Relaxed structures: Hf2Ta2V3C7

The amount of Zr in Hf2Ta2V3C7 was varied, by putting it in place of one Ta atom in cells of 42 and 28 atoms. In each cell the atoms and the lattice relaxed.

Hf2Ta2V3C7 (R-3m), relaxed in PBEsol:
{"group": "R-3m", "cell": {"a": 3.098, "c": 52.363}, "sites": [["C", "3b", 0, 0, 0.5], ["C", "6c", 0, 0, 0.0651], ["C", "6c", 0, 0, 0.2193], ["C", "6c", 0, 0, 0.3548], ["Hf", "6c", 0, 0, 0.1408], ["Ta", "6c", 0, 0, 0.4229], ["V", "3a", 0, 0, 0], ["V", "6c", 0, 0, 0.2898]]}

Zr substituting for Ta in Hf2Ta2V3C7 (R-3m), 16.7% Zr, relaxed in r2SCAN:
42
Lattice="4.6871 -2.7061 0.0015 4.6873 2.7065 0.0007 -1.5582 0.8996 17.6196" pbc="T T T"
V 4.683 -2.703 0.001
V 3.125 -0.006 -0.001
V 6.255 0.003 0
C 1.563 -0.902 1.157
C 4.687 -0.902 1.158
C 3.125 1.805 1.157
V 3.125 -1.804 2.327
V 1.563 0.902 2.32
V 4.688 0.902 2.321
C 0.001 -0.001 3.464
C 3.126 -0.001 3.465
C 6.251 -0.001 3.465
Ta 1.564 -0.903 4.741
Ta 4.69 -0.903 4.742
Ta 3.127 1.803 4.741
C 3.126 -1.805 6.027
C 1.564 0.9 6.027
C 4.69 0.901 6.027
Hf 0.001 0 7.437
Hf 3.128 0 7.438
Hf 6.252 -0.002 7.438
C 1.564 -0.903 8.786
C 4.689 -0.903 8.793
C 3.127 1.803 8.792
Hf 3.122 -1.802 10.153
Hf 1.565 0.895 10.152
Hf 4.694 0.904 10.153
C -0.028 0.016 11.553
C 3.157 0.017 11.554
C 6.252 -0.036 11.554
Zr 1.564 -0.903 12.884
Ta 4.689 -0.903 12.861
Ta 3.127 1.803 12.86
C 3.164 -1.827 14.187
C 1.565 0.944 14.186
C 4.653 0.879 14.187
V -0.003 0.002 15.343
V 3.134 0.002 15.343
V 6.253 -0.008 15.344
C 1.566 -0.904 16.501
C 4.691 -0.904 16.494
C 3.129 1.802 16.493

Zr substituting for Ta in Hf2Ta2V3C7 (R-3m), 16.7% Zr, relaxed in PBEsol:
42
Lattice="4.6568 -2.6886 0.0016 4.6574 2.6896 0.0008 -1.5478 0.8936 17.4948" pbc="T T T"
V 4.655 -2.688 0.005
V 3.105 -0.001 0.004
V 6.211 0.002 0.005
C 1.553 -0.896 1.144
C 4.657 -0.896 1.144
C 3.105 1.793 1.144
V 3.106 -1.793 2.293
V 1.554 0.896 2.29
V 4.658 0.896 2.291
C 0.001 -0.001 3.42
C 3.106 -0.001 3.421
C 6.211 0 3.422
Ta 1.554 -0.897 4.698
Ta 4.659 -0.897 4.699
Ta 3.107 1.792 4.698
C 3.106 -1.793 5.979
C 1.554 0.895 5.978
C 4.66 0.896 5.979
Hf 0.001 0 7.379
Hf 3.108 0 7.38
Hf 6.212 -0.002 7.381
C 1.554 -0.897 8.724
C 4.659 -0.897 8.732
C 3.107 1.792 8.731
Hf 3.102 -1.791 10.086
Hf 1.555 0.889 10.085
Hf 4.665 0.898 10.086
C -0.026 0.015 11.478
C 3.136 0.015 11.478
C 6.212 -0.033 11.479
Zr 1.555 -0.898 12.799
Ta 4.66 -0.897 12.781
Ta 3.108 1.791 12.781
C 3.14 -1.813 14.104
C 1.555 0.933 14.104
C 4.627 0.876 14.105
V 0.004 -0.002 15.245
V 3.108 -0.001 15.246
V 6.213 -0.001 15.246
C 1.557 -0.899 16.387
C 4.661 -0.898 16.381
C 3.109 1.791 16.38

Zr substituting for Ta in Hf2Ta2V3C7 (R-3m), 25% Zr, relaxed in r2SCAN:
28
Lattice="-3.1269 0 0 1.5635 -2.708 0 0 1.8053 35.3448" pbc="T T T"
C -1.563 -0.903 1.107
V 0 -1.805 2.282
C 0 0 3.424
Ta -1.563 -0.903 4.694
C 0 -1.805 5.984
Hf 0 0 7.403
C -1.563 -0.903 8.739
Hf 0 -1.805 10.13
C 0 0 11.489
Zr -1.563 -0.903 12.896
C 0 -1.805 14.311
V 0 0 15.463
C -1.563 -0.903 16.61
V -1.563 0.903 17.72
C 0 0 18.898
V -1.563 -0.903 20.07
C -1.563 0.903 21.203
Ta 0 0 22.483
C -1.563 -0.903 23.771
Hf -1.563 0.903 25.17
C 0 0 26.534
Hf -1.563 -0.903 27.887
C -1.563 0.903 29.297
Ta 0 0 30.584
C -1.563 -0.903 31.859
V -1.563 0.903 33.003
C 0 0 34.175
V -1.563 -0.903 35.313

Zr substituting for Ta in Hf2Ta2V3C7 (R-3m), 25% Zr, relaxed in PBEsol:
28
Lattice="-3.1062 0 0 1.5531 -2.6901 0 0 1.7934 35.1013" pbc="T T T"
C -1.553 -0.897 1.096
V 0 -1.793 2.255
C 0 0 3.382
Ta -1.553 -0.897 4.654
C 0 -1.793 5.94
Hf 0 0 7.347
C -1.553 -0.897 8.683
Hf 0 -1.793 10.063
C 0 0 11.419
Zr -1.553 -0.897 12.815
C 0 -1.793 14.224
V 0 0 15.364
C -1.553 -0.897 16.496
V -1.553 0.897 17.604
C 0 0 18.761
V -1.553 -0.897 19.916
C -1.553 0.897 21.038
Ta 0 0 22.318
C -1.553 -0.897 23.6
Hf -1.553 0.897 24.994
C 0 0 26.35
Hf -1.553 -0.897 27.701
C -1.553 0.897 29.101
Ta 0 0 30.383
C -1.553 -0.897 31.66
V -1.553 0.897 32.788
C 0 0 33.945
V -1.553 -0.897 35.072
